Relaxed structures: NaGe3P3

In NaGe3P3, one Na atom in 4 was replaced by Li, Ca or Sr. All runs used one cell of 28 atoms, in which the atoms and the lattice relaxed.

NaGe3P3 (Pmc21), relaxed in LDA (VASP):
{"group": "Pmc2_1", "cell": {"a": 3.596, "b": 8.173, "c": 10.186}, "sites": [["Ge", "2a", 0, 0.0046, 0.3544], ["Ge", "2a", 0, 0.2895, 0.7779], ["Ge", "2b", 0.5, 0.1876, 0.0867], ["Na", "2a", 0, 0.3723, 0.499], ["P", "2a", 0, 0.2418, 0.224], ["P", "2b", 0.5, 0.0726, 0.4957], ["P", "2b", 0.5, 0.3729, 0.9158]]}

Li substituting for Na in NaGe3P3 (Pmc21), 1 in 4, relaxed in LDA (VASP):
28
Lattice="7.185 0 0 0 -8.0184 -0.0778 -3.5925 -0.0961 -10.1245" pbc="T T T"
P -1.801 -7.536 -10.169
P 1.801 -7.536 -10.169
P -1.814 -3.141 -9.221
P 1.814 -3.141 -9.221
Ge 0 -8.065 -8.725
Ge 3.593 -8.086 -8.714
Ge 0 -2.447 -7.859
Ge 3.593 -2.458 -7.778
P 3.593 -6.104 -7.455
P 0 -6.109 -7.418
Ge -1.814 -6.533 -6.039
Ge 1.814 -6.533 -6.039
Na 0 -2.984 -5.062
Li 3.593 -3.011 -4.995
P 1.813 -0.642 -5.03
P 5.372 -0.642 -5.03
P 1.847 -4.992 -4.322
P 5.338 -4.992 -4.322
Ge 0 -0.057 -3.61
Ge 3.593 -0.09 -3.579
Ge 3.593 -5.706 -2.877
Ge 0 -5.647 -2.944
P 0 -1.987 -2.267
P 3.593 -2.039 -2.263
Ge 1.794 -1.558 -0.863
Ge 5.391 -1.558 -0.863
Na 0 -5.032 -0.121
Na 3.593 -5.02 -0.072

Ca substituting for Na in NaGe3P3 (Pmc21), 1 in 4, relaxed in LDA (VASP):
28
Lattice="7.3384 0 0 0 -8.0407 -0.0006 -3.6692 -0.0006 -10.1091" pbc="T T T"
P -1.83 -7.431 -10.089
P 1.83 -7.431 -10.089
Na 0 -5.042 -10.071
Na 3.669 -5.029 -10.102
P -1.831 -3.021 -9.233
P 1.831 -3.021 -9.233
Ge 0 -7.985 -8.672
Ge 3.669 -7.961 -8.684
Ge 0 -2.32 -7.858
Ge 3.669 -2.303 -7.899
P 0 -6.083 -7.295
P 3.669 -6.057 -7.302
Ge -1.843 -6.571 -5.97
Ge 1.843 -6.571 -5.97
Na 0 -3.006 -5.044
Ca 3.669 -2.967 -4.997
P 1.85 -0.627 -4.952
P 5.489 -0.627 -4.952
P 1.84 -5.043 -4.226
P 5.499 -5.043 -4.226
Ge 0 -0.053 -3.59
Ge 3.669 -0.019 -3.568
Ge 0 -5.684 -2.82
Ge 3.669 -5.669 -2.799
P 0 -1.995 -2.269
P 3.669 -1.96 -2.245
Ge 1.816 -1.531 -0.894
Ge 5.522 -1.531 -0.894

Sr substituting for Na in NaGe3P3 (Pmc21), 1 in 4, relaxed in LDA (VASP):
28
Lattice="7.3628 0 0 0 -8.1057 0.2263 -3.6814 0.2823 -10.149" pbc="T T T"
P -1.824 -7.17 -9.91
P 1.824 -7.17 -9.91
Na 0 -4.803 -9.875
Na 3.681 -4.781 -9.854
P -1.829 -2.687 -9.298
P 1.829 -2.687 -9.298
Ge 0 -7.754 -8.506
Ge 3.681 -7.69 -8.543
Ge 3.681 -1.941 -7.995
Ge 0 -2.003 -7.889
P 0 -5.933 -7.043
P 3.681 -5.922 -6.993
Ge -1.822 -6.526 -5.732
Ge 1.822 -6.526 -5.732
Sr 3.681 -3.06 -5.148
Na 0 -3.006 -5.065
P 1.842 -0.539 -4.981
P 5.521 -0.539 -4.981
P 1.795 -5.028 -3.963
P 5.567 -5.028 -3.963
Ge 0 0.009 -3.588
Ge 3.681 0.072 -3.603
Ge 3.681 -5.634 -2.592
Ge 0 -5.705 -2.543
P 0 -1.946 -2.283
P 3.681 -1.878 -2.287
Ge 1.833 -1.485 -0.922
Ge 5.53 -1.485 -0.922
